Relaxed structures: InP

Superlattices of InP and GaP were built with (11-20) interfaces. Each has n planes of In and then n of Ga, and n was varied. Each stands free: its atoms and lattice relaxed, so the two kinds of layer share one in-plane lattice. The two pure crystals are given unstrained, in the same structure.

InGaP2 (Pmc21), 1 + 1 superlattice, relaxed in PBE (VASP):
{"group": "Pmc2_1", "cell": {"a": 4.03, "b": 7.019, "c": 6.649}, "sites": [["Ga", "2a", 0, 0.3383, 0.0005], ["In", "2b", 0.5, 0.171, 0.4985], ["P", "2a", 0, 0.3489, 0.6398], ["P", "2b", 0.5, 0.1799, 0.1112]]}

InGaP2 (Pca21), 2 + 2 superlattice, relaxed in PBE (VASP):
{"group": "Pca2_1", "cell": {"a": 6.98, "b": 8.117, "c": 6.625}, "sites": [["Ga", "4a", 0.087, 0.8843, 0.5017], ["In", "4a", 0.0818, 0.3649, 0.4991], ["P", "4a", 0.0673, 0.361, 0.1126], ["P", "4a", 0.0944, 0.8903, 0.1367]]}
